Magnetic moments of Nb9Fe4Ge (I4/mcm)

The starting structure is that of Nb9Co4Ge (I4/mcm), with Co replaced by Fe.

VASP relaxed the atoms and the lattice in PBE, with PBE PAW potentials (Fe_pv, Ge_d, Nb_pv), a 520 eV cutoff, Gaussian smearing of 0.1 eV and 5×5×5 k-points along the computed cell's own vectors. The spins are collinear and spin–orbit coupling is left out, so no moment has an orbital part. An atom's moment is the part within a sphere round it, so the atoms' moments needn't add up to the cell's. In a test, such moments on V to Ni lay typically 0.2 to 0.4 μB from measured ordered moments. In a test, a search of spin orders like the one below ended with antiparallel spins for three in four known antiferromagnets, and with parallel ones for seven in eight ferromagnets.

Computing times, on virtual CPUs of a shared Intel Xeon server
Method | k-points | Work | Runs | Total CPU time
PBE (VASP) | 5×5×5 | 1 cell of 28 atoms, relaxed | 4 | 13 h
A total includes any relaxation, mostly from another method's geometry, and further runs for band edges, spin states, other properties or references, whose cells and meshes can differ.

The PBE formation energy is against the pure elements, each relaxed by the same method, and has no fitted corrections. In a test on known compounds, such values lay typically 0.05 eV per atom from measured enthalpies, and over 0.18 in one case of ten. It doesn't show whether the crystal is stable against other compounds.

Property | Method and value
Net spin moment of the 28-atom cell | PBE gives 9.88 μB
Formation energy | PBE gives −0.144 eV/atom
Volume | PBE gives 15.99 Å³ per atom

In PBE the state given has parallel spins, and no gap or one of under 0.1 eV. Its spins started with sizes of 3 μB on Fe. The crystal was first relaxed from a start with parallel spins, and two other patterns of signs were then tried at that geometry. The first state is the one given. The nearest other had antiparallel spins that cancel, and lay 4 meV per atom of Fe above it. So small a difference leaves the true order open. The relaxation kept the symmetry of the atoms and their starting spins. Any distortions of under 0.02 Å were then averaged out.

The crystal is tetragonal (I4/mcm). Its 28-atom cell in JSON:
{"lattice_angstrom": [[0.0, 0.0, -5.0725], [6.6439, -6.6439, -2.5363], [-6.6439, -6.6439, 2.5363]], "species": ["Fe", "Fe", "Fe", "Fe", "Fe", "Fe", "Fe", "Fe", "Ge", "Ge", "Nb", "Nb", "Nb", "Nb", "Nb", "Nb", "Nb", "Nb", "Nb", "Nb", "Nb", "Nb", "Nb", "Nb", "Nb", "Nb", "Nb", "Nb"], "fractional": [[0.6356, 0.5, 0.7712], [0.8644, 0.7712, 0.5], [0.5, 0.5, 0.0], [0.1356, 0.2288, 0.5], [0.3644, 0.5, 0.2288], [0.0, 0.5, 0.0], [0.0, 0.0, 0.5], [0.5, 0.0, 0.5], [0.75, 0.0, 0.0], [0.25, 0.0, 0.0], [0.7047, 0.2273, 0.6367], [0.3363, 0.0786, 0.7513], [0.1637, 0.7513, 0.0786], [0.9149, 0.9214, 0.7513], [0.0851, 0.0786, 0.2487], [0.068, 0.6367, 0.7727], [0.8363, 0.2487, 0.9214], [0.5851, 0.7513, 0.9214], [0.568, 0.2273, 0.3633], [0.2953, 0.7727, 0.3633], [0.6637, 0.9214, 0.2487], [0.7953, 0.6367, 0.2273], [0.932, 0.3633, 0.2273], [0.75, 0.5, 0.5], [0.432, 0.7727, 0.6367], [0.25, 0.5, 0.5], [0.4149, 0.2487, 0.0786], [0.2047, 0.3633, 0.7727]]}

Spin moments in μB, in the same order of atoms:
PBE: 1.34 1.34 1.62 1.34 1.34 1.62 1.62 1.62 0.00 0.00 −0.12 −0.06 −0.06 −0.06 −0.06 −0.12 −0.06 −0.06 −0.12 −0.12 −0.06 −0.12 −0.12 −0.12 −0.12 −0.12 −0.06 −0.12